Relaxed structures: Ca3Ga4Al2

Films of Ca3Ga4Al2 with (010) faces were cut to different thicknesses. Each has the bulk's composition, and bare surfaces. Indices refer to the conventional cell of the ordered crystal (C2/m). The in-plane lattice was held at the bulk's, and all atoms relaxed.

The (010) surface of Ca3Ga4Al2 (C2/m), 4.4 Å film, relaxed in r2SCAN:
18
Lattice="8.6495 0.1149 0 -3.3694 10.4288 0 0 0 15.1984" pbc="T T F"
Ca 5.659 3.833 5.998
Ca -0.379 6.711 5.998
Ca 0 0 6.286
Al 2.486 2.981 6.695
Al 2.794 7.563 6.695
Ga -0.033 3.507 6.924
Ga 5.313 7.036 6.924
Ga 3.115 0.318 6.961
Ga 2.165 10.226 6.961
Ga 3.85 5.011 8.238
Ga 1.43 5.532 8.238
Ga 6.998 1.822 8.274
Ga -1.718 8.722 8.274
Al 4.478 2.348 8.503
Al 0.802 8.195 8.503
Ca -1.685 5.214 8.912
Ca 1.306 1.497 9.2
Ca 3.975 9.047 9.2

The (010) surface of Ca3Ga4Al2 (C2/m), 4.4 Å film, relaxed in PBEsol:
18
Lattice="8.5645 -0.0004 0 -3.4731 10.2602 0 0 0 15.1984" pbc="T T F"
Ca 5.528 3.545 5.97
Ca -0.436 6.715 5.97
Ca 0 0 6.343
Al 2.443 2.894 6.549
Al 2.649 7.366 6.549
Ga -0.08 3.432 6.902
Ga 5.172 6.828 6.902
Ga 3.069 0.28 7.025
Ga 2.022 9.98 7.025
Ga 3.759 4.85 8.173
Ga 1.333 5.41 8.173
Ga 6.908 1.697 8.297
Ga -1.817 8.562 8.297
Al 4.385 2.236 8.65
Al 0.706 8.024 8.65
Ca -1.737 5.13 8.856
Ca 1.3 1.585 9.228
Ca 3.791 8.675 9.228

The (010) surface of Ca3Ga4Al2 (C2/m), 6.6 Å film, relaxed in r2SCAN:
27
Lattice="8.6495 0.1149 0 -3.3694 10.4288 0 0 0 17.3968" pbc="T T F"
Ca 5.559 1.466 6.357
Al 2.432 1.934 6.431
Ga 3.65 4.32 6.376
Ga 1.63 6.224 6.376
Al 2.848 8.61 6.431
Ca -0.279 9.078 6.357
Ga -0.09 2.412 6.629
Ca -1.685 5.214 6.591
Ga 5.37 8.131 6.629
Ca 0 0 8.698
Ga 3.31 0.951 8.698
Ga 7.132 2.938 8.698
Al 4.539 3.419 8.698
Ca 1.438 4.052 8.698
Ca 3.842 6.492 8.698
Al 0.742 7.124 8.698
Ga -1.851 7.605 8.698
Ga 1.971 9.593 8.698
Ga -0.09 2.412 10.768
Ca -1.685 5.214 10.806
Ga 5.37 8.131 10.768
Ca 5.559 1.466 11.04
Al 2.432 1.934 10.966
Ga 3.65 4.32 11.021
Ga 1.63 6.224 11.021
Al 2.848 8.61 10.966
Ca -0.279 9.078 11.04

The (010) surface of Ca3Ga4Al2 (C2/m), 6.6 Å film, relaxed in PBEsol:
27
Lattice="8.5645 -0.0004 0 -3.4731 10.2602 0 0 0 17.3968" pbc="T T F"
Ca 5.475 1.392 6.34
Ca -0.383 8.868 6.34
Al 2.39 1.827 6.418
Ga 3.594 4.239 6.392
Ga 1.498 6.021 6.392
Al 2.701 8.433 6.418
Ga -0.123 2.394 6.56
Ga 5.215 7.866 6.56
Ca -1.737 5.13 6.65
Ca 0 0 8.698
Ga 3.234 0.851 8.698
Ga 7.042 2.738 8.698
Al 4.5 3.329 8.698
Ca 1.403 3.872 8.698
Ca 3.688 6.387 8.698
Al 0.591 6.931 8.698
Ga -1.951 7.522 8.698
Ga 1.857 9.408 8.698
Ca -1.737 5.13 10.746
Ga -0.123 2.394 10.837
Ga 5.215 7.866 10.837
Al 2.39 1.827 10.979
Ga 3.594 4.239 11.005
Ga 1.498 6.021 11.005
Al 2.701 8.433 10.979
Ca 5.475 1.392 11.056
Ca -0.383 8.868 11.056

The (010) surface of Ca3Ga4Al2 (C2/m), 8.8 Å film, relaxed in r2SCAN:
36
Lattice="8.6495 0.1149 0 -3.3694 10.4288 0 0 0 19.5952" pbc="T T F"
Ca 5.536 1.503 6.347
Ca -0.256 9.041 6.347
Al 2.361 1.938 6.374
Ga 3.548 4.307 6.409
Ga 1.732 6.236 6.409
Al 2.919 8.606 6.374
Ga -0.137 2.418 6.54
Ga 5.417 8.126 6.54
Ca -1.685 5.214 6.569
Ga 3.326 1.025 8.605
Ga 7.198 2.953 8.63
Ga -1.918 7.59 8.63
Ga 1.955 9.518 8.605
Ca 0 0 8.683
Al 4.614 3.488 8.661
Al 0.666 7.056 8.661
Ca 1.41 3.957 8.78
Ca 3.87 6.586 8.78
Ca 5.555 1.372 10.815
Ca -0.275 9.172 10.815
Al 2.351 1.841 10.934
Ca -1.685 5.214 10.912
Al 2.929 8.703 10.934
Ga -0.233 2.376 10.965
Ga 3.639 4.304 10.99
Ga 1.641 6.24 10.99
Ga 5.513 8.168 10.965
Ca 0 0 13.026
Ga 7.102 2.911 13.055
Ga -1.822 7.632 13.055
Ga 3.417 1.022 13.186
Al 4.604 3.392 13.221
Ca 1.429 3.826 13.248
Ca 3.851 6.717 13.248
Al 0.676 7.152 13.221
Ga 1.863 9.522 13.186

The (010) surface of Ca3Ga4Al2 (C2/m), 8.8 Å film, relaxed in PBEsol:
36
Lattice="8.5645 -0.0004 0 -3.4731 10.2602 0 0 0 19.5952" pbc="T T F"
Ca 5.459 1.431 6.338
Ca -0.367 8.829 6.338
Al 2.332 1.845 6.354
Ga 3.535 4.244 6.397
Ga 1.557 6.016 6.397
Al 2.76 8.414 6.354
Ga -0.157 2.399 6.496
Ga 5.248 7.861 6.496
Ca -1.737 5.13 6.586
Ga 3.26 0.929 8.6
Ga 7.095 2.779 8.648
Ga -2.004 7.481 8.648
Ga 1.831 9.33 8.6
Ca 0 0 8.677
Al 4.551 3.406 8.666
Al 0.541 6.854 8.666
Ca 1.388 3.814 8.765
Ca 3.704 6.445 8.765
Ca 5.44 1.315 10.83
Ca -0.349 8.945 10.83
Al 2.277 1.724 10.929
Ga -0.267 2.351 10.948
Ca -1.737 5.13 10.918
Ga 5.359 7.909 10.948
Al 2.814 8.536 10.929
Ga 3.568 4.2 10.995
Ga 1.524 6.059 10.995
Ca 0 0 13.009
Ga 6.985 2.731 13.099
Ga -1.894 7.529 13.099
Ga 3.293 0.886 13.198
Al 4.496 3.284 13.242
Al 0.595 6.976 13.242
Ga 1.798 9.374 13.198
Ca 1.369 3.699 13.258
Ca 3.722 6.561 13.258
